Relaxed structures: NiCuAl2

Films of NiCuAl2 with (110) faces were cut to different thicknesses. Each has the bulk's composition, and bare surfaces. The in-plane lattice was held at the bulk's, and all atoms relaxed.

The (110) surface of NiCuAl2 (P4/mmm), 4.1 Å film, relaxed in PBEsol:
8
Lattice="5.887 0 0 0 4.0795 0 0 0 15.0398" pbc="T T F"
Al 1.403 2.04 6.438
Al 4.484 2.04 6.438
Cu 2.944 0 6.532
Ni 0 0 6.614
Ni 0 2.04 8.426
Cu 2.944 2.04 8.508
Al 1.403 0 8.602
Al 4.484 0 8.602

The (110) surface of NiCuAl2 (P4/mmm), 6.1 Å film, relaxed in PBEsol:
12
Lattice="5.887 0 0 0 4.0795 0 0 0 17.0795" pbc="T T F"
Al 1.395 2.04 6.403
Al 4.492 2.04 6.403
Cu 2.944 0 6.486
Ni 0 0 6.622
Al 1.424 0 8.54
Al 4.463 0 8.54
Ni 0 2.04 8.54
Cu 2.944 2.04 8.54
Ni 0 0 10.458
Cu 2.944 0 10.593
Al 1.395 2.04 10.677
Al 4.492 2.04 10.677

The (110) surface of NiCuAl2 (P4/mmm), 8.2 Å film, relaxed in PBEsol:
16
Lattice="5.887 0 0 0 4.0795 0 0 0 19.1193" pbc="T T F"
Al 1.403 2.04 6.405
Al 4.484 2.04 6.405
Cu 2.944 0 6.52
Ni 0 0 6.621
Al 1.418 0 8.536
Al 4.469 0 8.536
Ni 0 2.04 8.545
Cu 2.944 2.04 8.513
Ni 0 0 10.574
Cu 2.944 0 10.606
Al 1.418 2.04 10.583
Al 4.469 2.04 10.583
Ni 0 2.04 12.498
Cu 2.944 2.04 12.599
Al 1.403 0 12.715
Al 4.484 0 12.715

The (110) surface of NiCuAl2 (P4/mmm), 10.2 Å film, relaxed in PBEsol:
20
Lattice="5.887 0 0 0 4.0795 0 0 0 21.1591" pbc="T T F"
Al 1.405 2.04 6.408
Al 4.482 2.04 6.408
Cu 2.944 0 6.499
Ni 0 0 6.602
Al 1.412 0 8.523
Al 4.475 0 8.523
Ni 0 2.04 8.545
Cu 2.944 2.04 8.559
Ni 0 0 10.58
Cu 2.944 0 10.58
Al 1.398 2.04 10.58
Al 4.489 2.04 10.58
Al 1.412 0 12.637
Al 4.475 0 12.637
Ni 0 2.04 12.614
Cu 2.944 2.04 12.6
Ni 0 0 14.557
Cu 2.944 0 14.66
Al 1.405 2.04 14.751
Al 4.482 2.04 14.751
